Relaxed structures: NbW2CN2

Films of NbW2CN2 with (100) faces were cut to different thicknesses. Each has the bulk's composition, and bare surfaces. Indices refer to the conventional cell of the ordered crystal (C2). The in-plane lattice was held at the bulk's, and all atoms relaxed.

The (100) surface of NbW2CN2 (C2), 6.1 Å film, relaxed in PBEsol:
12
Lattice="4.0632 0 0 0 5.0195 0 0 0 18.0671" pbc="T T F"
N 0.141 3.431 6.586
W 2.006 4.217 6.634
Nb 0.901 1.643 7.448
C 2.947 0.768 7.602
N 1.959 3.35 8.532
W 4.006 4.16 8.547
N 0.87 0.841 9.535
W 2.887 1.65 9.52
C 3.946 3.277 10.465
Nb 1.928 4.153 10.619
W 0.823 1.707 11.433
N 2.688 0.921 11.481

The (100) surface of NbW2CN2 (C2), 9.1 Å film, relaxed in PBEsol:
18
Lattice="4.0632 0 0 0 5.0195 0 0 0 21.1011" pbc="T T F"
N 0.13 3.436 6.599
W 2.007 4.228 6.622
Nb 0.908 1.661 7.461
C 2.956 0.773 7.613
N 1.954 3.331 8.521
W 3.994 4.172 8.536
N 0.882 0.845 9.542
W 2.917 1.652 9.53
C 3.918 3.315 10.551
Nb 1.886 4.177 10.551
N 2.891 0.845 11.56
W 0.856 1.652 11.571
N 1.819 3.331 12.58
W 3.842 4.172 12.565
C 0.816 0.773 13.488
Nb 2.865 1.661 13.641
N 3.642 3.436 14.502
W 1.766 4.228 14.48

The (100) surface of NbW2CN2 (C2), 12.1 Å film, relaxed in PBEsol:
24
Lattice="4.0632 0 0 0 5.0195 0 0 0 24.1351" pbc="T T F"
N 0.128 3.44 6.604
W 2.007 4.23 6.622
Nb 0.905 1.668 7.46
C 2.958 0.781 7.611
N 1.955 3.334 8.527
W 3.995 4.177 8.537
N 0.89 0.843 9.543
W 2.917 1.653 9.523
C 3.934 3.318 10.562
Nb 1.891 4.177 10.558
N 2.895 0.834 11.554
W 0.844 1.663 11.56
N 1.821 3.344 12.581
W 3.872 4.173 12.575
C 0.782 0.808 13.573
Nb 2.825 1.667 13.577
N 3.826 3.353 14.592
W 1.799 4.162 14.612
N 2.761 0.824 15.608
W 0.721 1.667 15.598
C 1.757 3.29 16.524
Nb 3.81 4.177 16.675
N 0.525 0.931 17.531
W 2.708 1.72 17.513
